Relaxed structures: SnSb2Se2Te2

In SnSb2Se2Te2, every Sb atom was replaced by As, In or Bi. Each began in the structure of SnSb2Se2Te2, and the atoms and the lattice relaxed within its symmetry.

SnSb2Se2Te2 (I-4m2), unstable to distortion according to a learned potential, relaxed in PBEsol (VASP):
{"group": "I-4m2", "cell": {"a": 5.996, "c": 11.382}, "sites": [["Sb", "2b", 0, 0, 0.5], ["Sb", "2d", 0, 0.5, 0.75], ["Se", "4e", 0, 0, 0.2525], ["Sn", "2a", 0, 0, 0], ["Te", "4f", 0, 0.5, 0.0195]]}

SnAs2Se2Te2 (I-4m2), unstable to distortion according to a learned potential, relaxed in PBEsol (VASP):
{"group": "I-4m2", "cell": {"a": 5.781, "c": 10.981}, "sites": [["As", "2b", 0, 0, 0.5], ["As", "2d", 0, 0.5, 0.75], ["Se", "4e", 0, 0, 0.2584], ["Sn", "2a", 0, 0, 0], ["Te", "4f", 0, 0.5, 0.0129]]}

SnIn2Se2Te2 (I-4m2), unstable to distortion according to a learned potential, relaxed in PBEsol (VASP):
{"group": "I-4m2", "cell": {"a": 6.0, "c": 10.964}, "sites": [["In", "2b", 0, 0, 0.5], ["In", "2d", 0, 0.5, 0.75], ["Se", "4e", 0, 0, 0.2523], ["Sn", "2a", 0, 0, 0], ["Te", "4f", 0, 0.5, 0.0144]]}

SnBi2Se2Te2 (I-4m2), unstable to distortion according to a learned potential, relaxed in PBEsol (VASP):
{"group": "I-4m2", "cell": {"a": 6.095, "c": 11.584}, "sites": [["Bi", "2b", 0, 0, 0.5], ["Bi", "2d", 0, 0.5, 0.75], ["Se", "4e", 0, 0, 0.2488], ["Sn", "2a", 0, 0, 0], ["Te", "4f", 0, 0.5, 0.0213]]}

SnAs2Se2Te2 (I-4m2), held on the lattice of SnSb2Se2Te2, relaxed in r2SCAN (VASP):
{"group": "I-4m2", "cell": {"a": 6.056, "c": 11.521}, "sites": [["As", "2b", 0, 0, 0.5], ["As", "2d", 0, 0.5, 0.75], ["Se", "4e", 0, 0, 0.2604], ["Sn", "2a", 0, 0, 0], ["Te", "4f", 0, 0.5, 0.0007]]}

SnAs2Se2Te2 (I-4m2), held on the lattice of SnSb2Se2Te2, relaxed in PBEsol (VASP):
{"group": "I-4m2", "cell": {"a": 5.996, "c": 11.382}, "sites": [["As", "2b", 0, 0, 0.5], ["As", "2d", 0, 0.5, 0.75], ["Se", "4e", 0, 0, 0.2606], ["Sn", "2a", 0, 0, 0], ["Te", "4f", 0, 0.5, 0.0029]]}
